Relaxed structures: Si7C6Ge

Hydrostatic pressure was applied to Si7C6Ge. The atoms and the lattice relaxed at each pressure.

Si7C6Ge (R3m), unstable to distortion according to a learned potential, relaxed in LDA (SIESTA):
{"group": "R3m", "cell": {"a": 3.048, "c": 61.219}, "sites": [["C", "3a", 0, 0, 0.1592], ["C", "3a", 0, 0, 0.2824], ["C", "3a", 0, 0, 0.5747], ["C", "3a", 0, 0, 0.6978], ["C", "3a", 0, 0, 0.8669], ["C", "3a", 0, 0, 0.9901], ["Ge", "3a", 0, 0, 0.4414], ["Si", "3a", 0, 0, 0.0208], ["Si", "3a", 0, 0, 0.1899], ["Si", "3a", 0, 0, 0.3131], ["Si", "3a", 0, 0, 0.4821], ["Si", "3a", 0, 0, 0.6053], ["Si", "3a", 0, 0, 0.7287], ["Si", "3a", 0, 0, 0.8976]]}

Si7C6Ge (R3m), at 4 GPa, relaxed in rev-vdW-DF2 (Quantum ESPRESSO):
{"group": "R3m", "cell": {"a": 3.047, "c": 61.084}, "sites": [["C", "3a", 0, 0, 0.0097], ["C", "3a", 0, 0, 0.1333], ["C", "3a", 0, 0, 0.3019], ["C", "3a", 0, 0, 0.4254], ["C", "3a", 0, 0, 0.7175], ["C", "3a", 0, 0, 0.8411], ["Ge", "3a", 0, 0, 0.5589], ["Si", "3a", 0, 0, 0.1025], ["Si", "3a", 0, 0, 0.2708], ["Si", "3a", 0, 0, 0.3946], ["Si", "3a", 0, 0, 0.5183], ["Si", "3a", 0, 0, 0.6868], ["Si", "3a", 0, 0, 0.8103], ["Si", "3a", 0, 0, 0.9789]]}

Si7C6Ge (R3m), at 4 GPa, relaxed in LDA (SIESTA):
{"group": "R3m", "cell": {"a": 3.026, "c": 60.576}, "sites": [["C", "3a", 0, 0, 0.0095], ["C", "3a", 0, 0, 0.1334], ["C", "3a", 0, 0, 0.3016], ["C", "3a", 0, 0, 0.4254], ["C", "3a", 0, 0, 0.7175], ["C", "3a", 0, 0, 0.8414], ["Ge", "3a", 0, 0, 0.5592], ["Si", "3a", 0, 0, 0.1025], ["Si", "3a", 0, 0, 0.2705], ["Si", "3a", 0, 0, 0.3946], ["Si", "3a", 0, 0, 0.5185], ["Si", "3a", 0, 0, 0.6866], ["Si", "3a", 0, 0, 0.8105], ["Si", "3a", 0, 0, 0.9787]]}

Si7C6Ge (R3m), at 8 GPa, relaxed in rev-vdW-DF2 (Quantum ESPRESSO) (doubtful: the cell's symmetry or starting geometry may have kept it from a lower structure):
{"group": "R3m", "cell": {"a": 3.059, "c": 57.221}, "sites": [["C", "3a", 0, 0, 0.0059], ["C", "3a", 0, 0, 0.1368], ["C", "3a", 0, 0, 0.2959], ["C", "3a", 0, 0, 0.4265], ["C", "3a", 0, 0, 0.7162], ["C", "3a", 0, 0, 0.8472], ["Ge", "3a", 0, 0, 0.5661], ["Si", "3a", 0, 0, 0.104], ["Si", "3a", 0, 0, 0.263], ["Si", "3a", 0, 0, 0.3937], ["Si", "3a", 0, 0, 0.5242], ["Si", "3a", 0, 0, 0.6834], ["Si", "3a", 0, 0, 0.8142], ["Si", "3a", 0, 0, 0.9731]]}

Si7C6Ge (R3m), at 8 GPa, relaxed in LDA (SIESTA):
{"group": "R3m", "cell": {"a": 3.045, "c": 56.655}, "sites": [["C", "3a", 0, 0, 0.0056], ["C", "3a", 0, 0, 0.137], ["C", "3a", 0, 0, 0.2954], ["C", "3a", 0, 0, 0.4266], ["C", "3a", 0, 0, 0.7161], ["C", "3a", 0, 0, 0.8476], ["Ge", "3a", 0, 0, 0.5665], ["Si", "3a", 0, 0, 0.104], ["Si", "3a", 0, 0, 0.2626], ["Si", "3a", 0, 0, 0.3936], ["Si", "3a", 0, 0, 0.5245], ["Si", "3a", 0, 0, 0.6832], ["Si", "3a", 0, 0, 0.8144], ["Si", "3a", 0, 0, 0.9728]]}
